Trigonal FeCo4Si2 from first principles

This crystal was derived from FeRh4Si2 (R-3m) by replacing Rh by Co.

Method
PBEsol: plane-wave DFT (VASP), gave the structure
PET-OMat-S: machine-learned potential, relaxed for itself

Computing times, on virtual CPUs of a shared Intel Xeon server
Method | k-points | One run
PBEsol (VASP) | 11×11×11 | not given
PET-OMat-S | n/a | under 1 s on 1 CPU
PBEsol+DMFT (w2dynamics) | 10×10×10 | 18 min on 8 CPUs
One run is the wall time to compute the 7-atom cell from scratch, at fixed geometry with those k-points, plus any analysis of its bands, orbitals and charges, which differs between methods. DMFT's k-points and times are for primitive cells, which can have fewer atoms, and one run covers its bands and all the iterations of its loop.

The anisotropy is the energy with the spins across an axis, as a mean over such directions, less that with them along it. Here that axis is the crystal's main axis of symmetry. It is the spin-orbit part alone, with no dipolar or shape energy, for a perfectly ordered crystal at 0 K, from the magnetic force theorem on a finer k-mesh than the one listed (in the first method, 19×19×19). In tests on 17 metals, PBEsol gave the measured sign for 16, but came within a factor of two for only 10. Bulk FeCo4Si2 was computed with parallel spins. At its relaxed geometry under PBEsol, one antiparallel start ends within 15 meV per magnetic atom, so the true order is left open.

Structure
The crystal is trigonal (R-3m). Its primitive cell in POSCAR format:
FeCo4Si2
1.0
1.9058 3.3009 0
-1.9058 3.3009 0
0 -2.2006 6.2088
Si Fe Co
2 1 4
Direct
0.2469 0.2469 0.7408
0.7531 0.7531 0.2592
0 0 0
0.126 0.126 0.3779
0.874 0.874 0.6221
0.376 0.376 0.1279
0.624 0.624 0.8721

Stability
At 0 K, PET-OMat-S finds no imaginary vibration in a supercell of 56 atoms.

Properties
Property | Method and value
Formation energy (eV/atom) | PBEsol gives −0.358, PET-OMat-S gives −0.324
Spin moment per atom (μB) | PBEsol gives 0.62
Volume per atom (Å³) | PBEsol gives 11.16, PET-OMat-S gives 11.60
Magnetocrystalline anisotropy (positive for an easy axis), in meV/atom | PBEsol gives −0.011

It has no band gap in PBEsol, and the states at the Fermi level are mainly Co d. Dynamical mean-field theory (PBEsol+DMFT in w2dynamics; U = 7.3 eV and J = 0.88 eV on Co d; U = 6.6 eV and J = 0.82 eV on Fe d) describes the paramagnet at 600 K. Such results depend on U and J. The paramagnet is a bad metal, in which d electrons of Fe scatter too strongly to form quasiparticles, so it has no mass enhancement. It has unscreened d moments of up to 2.4 μB.